Relaxed structures: NbPd2

Biaxial strain was applied to NbPd2 in the (100) plane. Positive strain is tensile. The atoms and the rest of the lattice relaxed, so that the only stress is the imposed one.

NbPd2 (Immm), relaxed in rVV10 (VASP):
{"group": "Immm", "cell": {"a": 2.884, "b": 3.988, "c": 8.551}, "sites": [["Nb", "2a", 0, 0, 0], ["Pd", "4i", 0, 0, 0.3338]]}

NbPd2 (Immm), relaxed in OFR2 (VASP):
{"group": "Immm", "cell": {"a": 2.805, "b": 3.916, "c": 8.362}, "sites": [["Nb", "2a", 0, 0, 0], ["Pd", "4i", 0, 0, 0.3336]]}

NbPd2 (Immm), -1% biaxial strain in the (100) plane, relaxed in r2SCAN (our DFT code):
{"group": "Immm", "cell": {"a": 2.858, "b": 3.889, "c": 8.33}, "sites": [["Nb", "2a", 0, 0, 0], ["Pd", "4i", 0, 0, 0.3335]]}

NbPd2 (Immm), -1% biaxial strain in the (100) plane, relaxed in PBEsol (our DFT code):
{"group": "Immm", "cell": {"a": 2.83, "b": 3.875, "c": 8.265}, "sites": [["Nb", "2a", 0, 0, 0], ["Pd", "4i", 0, 0, 0.3336]]}

NbPd2 (Immm), -1% biaxial strain in the (100) plane, relaxed in rVV10 (VASP):
{"group": "Immm", "cell": {"a": 2.916, "b": 3.948, "c": 8.465}, "sites": [["Nb", "2a", 0, 0, 0], ["Pd", "4i", 0, 0, 0.3337]]}

NbPd2 (Immm), -1% biaxial strain in the (100) plane, relaxed in OFR2 (VASP):
{"group": "Immm", "cell": {"a": 2.835, "b": 3.877, "c": 8.278}, "sites": [["Nb", "2a", 0, 0, 0], ["Pd", "4i", 0, 0, 0.3335]]}

NbPd2 (Immm), -1% biaxial strain in the (100) plane, relaxed in HSE06 (our DFT code):
{"group": "Immm", "cell": {"a": 2.863, "b": 3.864, "c": 8.307}, "sites": [["Nb", "2a", 0, 0, 0], ["Pd", "4i", 0, 0, 0.3338]]}

NbPd2 (Immm), -2% biaxial strain in the (100) plane, relaxed in r2SCAN (our DFT code):
{"group": "Immm", "cell": {"a": 2.897, "b": 3.85, "c": 8.246}, "sites": [["Nb", "2a", 0, 0, 0], ["Pd", "4i", 0, 0, 0.3334]]}

NbPd2 (Immm), -2% biaxial strain in the (100) plane, relaxed in PBEsol (our DFT code):
{"group": "Immm", "cell": {"a": 2.867, "b": 3.836, "c": 8.182}, "sites": [["Nb", "2a", 0, 0, 0], ["Pd", "4i", 0, 0, 0.3335]]}

NbPd2 (Immm), -2% biaxial strain in the (100) plane, relaxed in rVV10 (VASP):
{"group": "Immm", "cell": {"a": 2.953, "b": 3.908, "c": 8.38}, "sites": [["Nb", "2a", 0, 0, 0], ["Pd", "4i", 0, 0, 0.3337]]}

NbPd2 (Immm), -2% biaxial strain in the (100) plane, relaxed in OFR2 (VASP):
{"group": "Immm", "cell": {"a": 2.873, "b": 3.838, "c": 8.195}, "sites": [["Nb", "2a", 0, 0, 0], ["Pd", "4i", 0, 0, 0.3334]]}

NbPd2 (Immm), -2% biaxial strain in the (100) plane, relaxed in HSE06 (our DFT code):
{"group": "Immm", "cell": {"a": 2.899, "b": 3.825, "c": 8.223}, "sites": [["Nb", "2a", 0, 0, 0], ["Pd", "4i", 0, 0, 0.3337]]}

NbPd2 (Immm), -3% biaxial strain in the (100) plane, relaxed in r2SCAN (our DFT code):
{"group": "Immm", "cell": {"a": 2.942, "b": 3.811, "c": 8.162}, "sites": [["Nb", "2a", 0, 0, 0], ["Pd", "4i", 0, 0, 0.3334]]}

NbPd2 (Immm), -3% biaxial strain in the (100) plane, relaxed in PBEsol (our DFT code):
{"group": "Immm", "cell": {"a": 2.91, "b": 3.796, "c": 8.098}, "sites": [["Nb", "2a", 0, 0, 0], ["Pd", "4i", 0, 0, 0.3335]]}

NbPd2 (Immm), -3% biaxial strain in the (100) plane, relaxed in rVV10 (VASP):
{"group": "Immm", "cell": {"a": 2.996, "b": 3.868, "c": 8.294}, "sites": [["Nb", "2a", 0, 0, 0], ["Pd", "4i", 0, 0, 0.3336]]}

NbPd2 (Immm), -3% biaxial strain in the (100) plane, relaxed in OFR2 (VASP):
{"group": "Immm", "cell": {"a": 2.917, "b": 3.799, "c": 8.111}, "sites": [["Nb", "2a", 0, 0, 0], ["Pd", "4i", 0, 0, 0.3334]]}

NbPd2 (Immm), -3% biaxial strain in the (100) plane, relaxed in HSE06 (our DFT code):
{"group": "Immm", "cell": {"a": 2.947, "b": 3.786, "c": 8.139}, "sites": [["Nb", "2a", 0, 0, 0], ["Pd", "4i", 0, 0, 0.3336]]}

NbPd2 (Immm), -3% biaxial strain in the (100) plane, other dimensions held, relaxed in r2SCAN (our DFT code):
{"group": "Immm", "cell": {"a": 2.827, "b": 3.811, "c": 8.162}, "sites": [["Nb", "2a", 0, 0, 0], ["Pd", "4i", 0, 0, 0.3332]]}

NbPd2 (Immm), -3% biaxial strain in the (100) plane, other dimensions held, relaxed in PBEsol (our DFT code):
{"group": "Immm", "cell": {"a": 2.801, "b": 3.796, "c": 8.098}, "sites": [["Nb", "2a", 0, 0, 0], ["Pd", "4i", 0, 0, 0.3333]]}

NbPd2 (Immm), -3% biaxial strain in the (100) plane, other dimensions held, relaxed in rVV10 (VASP):
{"group": "Immm", "cell": {"a": 2.884, "b": 3.868, "c": 8.294}, "sites": [["Nb", "2a", 0, 0, 0], ["Pd", "4i", 0, 0, 0.3334]]}

NbPd2 (Immm), -3% biaxial strain in the (100) plane, other dimensions held, relaxed in OFR2 (VASP):
{"group": "Immm", "cell": {"a": 2.805, "b": 3.799, "c": 8.111}, "sites": [["Nb", "2a", 0, 0, 0], ["Pd", "4i", 0, 0, 0.3332]]}

NbPd2 (Immm), -3% biaxial strain in the (100) plane, other dimensions held, relaxed in HSE06 (our DFT code):
{"group": "Immm", "cell": {"a": 2.83, "b": 3.786, "c": 8.139}, "sites": [["Nb", "2a", 0, 0, 0], ["Pd", "4i", 0, 0, 0.3334]]}
